Crystal record: Hf2SiC3 (Cm)

Hf2SiC3 was built from Ge2SiC3 (Cm; itself made from C by substitution) by replacing Ge by Hf.

Structure relaxed by PBEsol in the program VASP. Relaxed separately: the machine-learned potential PET-OMat-S.

Computing times, on virtual CPUs of a shared server
Method | k-points | One run
PBEsol (VASP) | 13×9×13 | not given
r2SCAN (GPAW) | 13×9×13 | 8.1 min on 8 CPUs
PET-OMat-S | n/a | under 1 s on 1 CPU
One run is the wall time to compute the 6-atom cell from scratch, at fixed geometry with those k-points, plus any analysis of its bands, orbitals and charges, which differs between methods.

The cell's proportions changed by 55% as it relaxed. The density of states is a broadened average over interpolated bands, and can be 20% or more from the value at the Fermi level itself. The formation energy's elemental references include diamond-cubic C.

The crystal is monoclinic (Cm). Its primitive cell in extended XYZ format, in Å:
6
Lattice="0 2.9496 0 -2.1997 0 4.8026 5.2377 -1.4748 -0.4575" pbc="T T T"
C 0.743 1.475 3.634
C 2.067 0 0.851
C 2.775 1.475 0.349
Si 1.218 0 2.601
Hf 5.125 1.475 -0.33
Hf 4.072 0 1.87

Property | Method and value
Formation energy (eV/atom) | PBEsol gives 0.236, PET-OMat-S gives 0.210
Volume per atom (Å³) | PBEsol gives 11.87, PET-OMat-S gives 12.24
Bulk modulus (GPa) | PET-OMat-S gives 186
Density of states at E_F (states/eV per atom) | PBEsol gives 0.34

It has no band gap in PBEsol, and the states at the Fermi level are mainly Hf d.

At 0 K, PET-OMat-S finds no imaginary vibration in a supercell of 24 atoms. In PBEsol it is unstable against its elements.